Relaxed structures: K2AgMnF6

In K2AgMnF6, every Ag atom was replaced by Li, Cu or Au. Each began in the structure of K2AgMnF6, and the atoms and the lattice relaxed within its symmetry.

K2LiMnF6 (Fm-3m), spin-polarized, unstable to distortion according to a learned potential, relaxed in PBEsol (Quantum ESPRESSO):
{"group": "Fm-3m", "cell": {"a": 7.968}, "sites": [["F", "24e", 0, 0, 0.2424], ["K", "8c", 0.25, 0.25, 0.25], ["Li", "4b", 0, 0, 0.5], ["Mn", "4a", 0, 0, 0]]}

K2AuMnF6 (Fm-3m), spin-polarized, unstable to distortion according to a learned potential, relaxed in PBEsol (Quantum ESPRESSO):
{"group": "Fm-3m", "cell": {"a": 8.574}, "sites": [["Au", "4b", 0, 0, 0.5], ["F", "24e", 0, 0, 0.2251], ["K", "8c", 0.25, 0.25, 0.25], ["Mn", "4a", 0, 0, 0]]}

K2AuMnF6 (Fm-3m), held on the lattice of K2AgMnF6, spin-polarized, relaxed in PBEsol (Quantum ESPRESSO):
{"group": "Fm-3m", "cell": {"a": 8.495}, "sites": [["Au", "4b", 0, 0, 0.5], ["F", "24e", 0, 0, 0.2263], ["K", "8c", 0.25, 0.25, 0.25], ["Mn", "4a", 0, 0, 0]]}
